Crystal record: Cs2NiBrCl5 (I4mm)

The starting structure is a calculated one from the Alexandria database (agm005167724).

Method
The geometry is from HSE06 (VASP, 450 eV cutoff) under symmetry constraints. Values from r2SCAN (VASP) and the machine-learned potential PET-OMat-S follow a separate relaxation.

Computing times, on virtual CPUs of a shared Intel Xeon server
Method | k-points | One run
HSE06 (VASP) | 2×2×2 | not given
r2SCAN (VASP) | 5×5×5 | not given
MS0 (VASP) | 5×5×5 | not given
rSCAN (Quantum ESPRESSO) | 5×5×5 | 19 min on 4 CPUs
sX-LDA (VASP) | 2×2×2 | not given
PET-OMat-S | n/a | under 1 s on 1 CPU
One run is the wall time to compute the 9-atom cell from scratch, at fixed geometry with those k-points, plus any analysis of its bands, orbitals and charges, which differs between methods. Semilocal runs correct the energies, forces and stresses of HSE06 (VASP) and sX-LDA (VASP) for a coarse k-mesh, and a single run's time leaves them out.

The properties listed below are for a state with no moment on Ni. The formation energy's elemental references include the Br2 molecule. The HSE06 k-mesh is coarse, which can put its gap about 0.05 eV off. A review of the runs doubts the harmonic-mean electron mass from HSE06 (VASP), MS0 (VASP) and sX-LDA (VASP), as the cell may not be fully relaxed.

Structure
The crystal is tetragonal (I4mm). Its primitive cell in JSON:
{"lattice_angstrom": [[3.7326, -3.7326, 5.1298], [-3.7326, 3.7326, 5.1298], [-3.7326, -3.7326, -5.1298]], "species": ["Cl", "Cl", "Cl", "Cl", "Cl", "Ni", "Br", "Cs", "Cs"], "fractional": [[0.9689, 0.9689, 0.0], [0.9602, 0.5399, 0.0], [0.9602, 0.9602, 0.4203], [0.5399, 0.9602, 0.0], [0.5399, 0.5399, 0.5797], [0.7512, 0.7512, 0.0], [0.5195, 0.5195, 0.0], [0.4997, 0.9997, 0.5], [0.9997, 0.4997, 0.5]]}

Stability
At 0 K, PBEsol in the program VASP finds no imaginary vibration at the zone centre.

Properties
Property | HSE06 | r2SCAN | PET-OMat-S
Band gap (eV) | 1.74 | 0.67 | n/a
Formation energy (eV/atom) | −1.245 | −1.400 | −1.335
Volume per atom (Å³) | 31.76 | 30.21 | 32.25
Bulk modulus (GPa) | n/a | n/a | 11
Harmonic-mean electron mass (m_e) | 1.160 | n/a | n/a
Shear modulus (GPa) | n/a | n/a | 4

In HSE06 the gap is indirect; the valence edge is mainly Cl p and Br p; the conduction edge is mainly Ni d and Cl p.